Magnetic moments of Er2Fe3Ge5 (Ibam)

The starting structure is that of Ce2Co3Ge5 (Ima2), with Ce replaced by Er, and Co replaced by Fe.

Method
VASP relaxed the atoms and the lattice in PBE, with PBE PAW potentials (Fe_pv, Ge_d, Er_3), a 520 eV cutoff, Gaussian smearing of 0.1 eV and 5×5×5 k-points along the computed cell's own vectors. The spins are collinear and spin–orbit coupling is left out, so no moment has an orbital part. An atom's moment is the part within a sphere round it, so the atoms' moments needn't add up to the cell's. In a test, a search of spin orders like the one below ended with antiparallel spins for three in four known antiferromagnets, and with parallel ones for seven in eight ferromagnets.

Computing times, on virtual CPUs of a shared Intel Xeon server
Method | k-points | Work | Runs | Total CPU time
PBE (VASP) | 5×5×5 | 1 cell of 20 atoms, relaxed | 5 | 18 h
A total includes any relaxation, mostly from another method's geometry, and further runs for band edges, spin states, other properties or references, whose cells and meshes can differ.

The 4f electrons of Er are frozen in the core, as in Er³⁺, so no computed moment includes theirs. By Hund's rules the free ion has 9 μB, from spin and orbit together, and a crystal's field can lower that. The PBE formation energy is against the pure elements, each relaxed by the same method, and has no fitted corrections. In a test on known compounds, such values lay typically 0.05 eV per atom from measured enthalpies, and over 0.18 in one case of ten. It doesn't show whether the crystal is stable against other compounds.

Structure
The crystal is orthorhombic (Ibam). Its 20-atom cell in fractional coordinates:
a, b, c = 8.184, 8.184, 8.184 Å; α, β, γ = 140.12°, 84.85°, 108.8°
Fe 0.75 0.25 0.5
Fe 0.75 0.75 0
Fe 0.014 0.4106 0.1034
Fe 0.4859 0.5893 0.3966
Fe 0.1927 0.0893 0.6034
Fe 0.3072 0.9106 0.8966
Ge 0.25 0.75 0.5
Ge 0.25 0.25 0
Ge 0.9597 0.25 0.7097
Ge 0.5403 0.25 0.2903
Ge 0.5403 0.75 0.7903
Ge 0.9597 0.75 0.2097
Ge 0.844 0.1787 0.1654
Ge 0.6559 0.8213 0.3346
Ge 0.4866 0.3213 0.6654
Ge 0.0133 0.6787 0.8346
Er 0.6237 0.2301 0.8936
Er 0.8762 0.7698 0.6064
Er 0.1634 0.2698 0.3936
Er 0.3365 0.7301 0.1064

Spin moments in μB, without the 4f electrons of Er, in the same order of atoms:
PBE: 0.00 0.00 0.00 0.00 0.00 0.00 0.00 0.00 0.00 0.00 0.00 0.00 0.00 0.00 0.00 0.00 0.00 0.00 0.00 0.00

Results
Net spin moment of the 20-atom cell, without the 4f electrons of Er: PBE gives 0.00 μB
Formation energy: PBE gives −0.466 eV/atom
Volume: PBE gives 16.07 Å³ per atom

In PBE the state given has no atom with a moment of 0.1 μB or more, and no gap or one of under 0.1 eV. Its spins started with sizes of 3 μB on Fe. The crystal was first relaxed from a start with parallel spins, and two other patterns of signs were then tried at that geometry. The first state is the one given. The nearest other had no atom with a moment of 0.1 μB or more, with a net moment of 0.00 μB for this cell, and lay within 1 meV per atom of Fe of it, above or below. So small a difference leaves the true order open. The relaxation kept the symmetry of the atoms and their starting spins. Any distortions of under 0.02 Å were then averaged out. The crystal started in the space group Ima2 and ended in Ibam.